Sr3La3P3TeSe2 (Cm)

This crystal was modelled from SrLaPSe (R3m) by replacing 33.3% of the Se by Te in an ordered pattern.

How was it computed?
Structure relaxed by r2SCAN in our DFT code. Also run on that structure: the hybrid HSE06 (VASP). Relaxed separately: PBEsol (our DFT code).

Computing times, on virtual CPUs of a shared AMD EPYC server
Method | k-points | One run
r2SCAN (our DFT code) | 4×4×4 | 2.3 min on 1 CPU
PBEsol (our DFT code) | 4×4×4 | 1.7 min on 1 CPU
MS0 (VASP) | 4×4×4 | not given
MS2 (GPAW) | 4×4×4 | not given
HSE06 (VASP) | 2×2×2 | not given
DSH (VASP) | 2×2×2 | not given
One run is the wall time to compute the 12-atom cell from scratch, at fixed geometry with those k-points, plus any analysis of its bands, orbitals and charges, which differs between methods. One run of DSH (VASP) leaves out the run for its permittivity.

Spin-orbit coupling is left out of the properties listed below, though the crystal holds Te. The formation energy's elemental references include orthorhombic P.

What does the calculation predict?
Method | Band gap (eV) | Formation energy (eV/atom) | Volume per atom (Å³) | Mean static permittivity
r2SCAN | 1.31 | −1.969 | 30.56 | 18.2
HSE06 | 1.59 | n/a | n/a | n/a
PBEsol | 0.84 | −1.686 | 29.30 | n/a

In r2SCAN the gap is indirect; the conduction edge is mainly La d and Sr d.

What is known of its stability?
At 0 K, r2SCAN finds no imaginary vibration at the zone centre. Its r2SCAN energy of mixing from SrLaPSe and SrLaPTe in the R3m structure is +9 meV/atom.

Where are the atoms?
{"space_group": "Cm (No. 8)", "abc_angstrom": [7.629, 13.21, 7.709], "angles": [90, 109.26, 90], "sites": [["P", "4b", 0.0821, 0.1655, 0.7436], ["P", "2a", 0.5796, 0, 0.7434], ["Te", "2a", 0.0872, 0, 0.2626], ["Se", "4b", 0.0906, 0.3333, 0.2714], ["Sr", "4b", 0.3267, 0.3279, 0.9968], ["Sr", "2a", 0.342, 0, 0.9952], ["La", "4b", 0.349, 0.1703, 0.5355], ["La", "2a", 0.8391, 0, 0.5383]]}